W3MoO12 (R-3)

The starting structure is that of WO3 (Im-3), with 1/4 of the W replaced by Mo in one ordered arrangement.

How was it computed?
VASP relaxed the cell in PBE, with PBE PAW potentials (O, Mo_sv, W_sv), a 520 eV cutoff, Gaussian smearing of 0.02 eV. A copy was also relaxed with the machine-learned potential PET-OMAD-S.

Computing times, on virtual CPUs of a shared server
Method | k-points | One run
PBE (VASP) | 5×5×5 | 3.5 min on 2 CPUs
PET-OMAD-S | n/a | under 1 s on 1 CPU
One run is the wall time to compute the 16-atom cell from scratch, at fixed geometry with those k-points, plus any analysis of its bands, orbitals and charges, which differs between methods.

A machine-learned potential finds that this structure, once disturbed, distorts and gains at least 11 meV per atom. The relaxed crystal lies within 0.1 Å of the higher symmetry Im-3m. In a test of crystals so near a higher symmetry, about one in twenty had stopped over 1 meV per atom short of its minimum. Spin-orbit coupling is left out of the properties listed below, though the crystal holds W.

Where are the atoms?
data_W3MoO12
_symmetry_space_group_name_H-M 'R-3'
_symmetry_Int_Tables_number 148
_cell_length_a 10.834
_cell_length_b 10.834
_cell_length_c 6.634
_cell_angle_alpha 90
_cell_angle_beta 90
_cell_angle_gamma 120
loop_
_atom_site_label
_atom_site_fract_x
_atom_site_fract_y
_atom_site_fract_z
O1 0.1663 0.0806 0.3337
O2 0.2491 0.2508 0.0034
Mo1 0 0 0.5
W1 0 0.5 0.5

Mo has 6 O at 1.91 Å; W has 6 O at 1.92 Å.

What does the calculation predict?
Property | Method and value
Band gap (eV) | PBE gives 0.40
Formation energy (eV/atom) | PBE gives −2.075
Volume per atom (Å³) | PBE gives 14.05, PET-OMAD-S gives 13.74
Bulk modulus (GPa) | PBE gives 172
Shear modulus (GPa) | PBE gives 115
Debye temperature from elasticity (K) | PBE gives 588
Highest TO phonon at Γ (cm⁻¹) | PBE gives 995, PET-OMAD-S gives 995

In PBE the gap is nearly direct; the valence edge is mainly O p; the conduction edge is mainly W d and Mo d.

What is known of its stability?
At 0 K, PBE finds it unstable, with imaginary vibration at the zone centre (down to 327i cm⁻¹).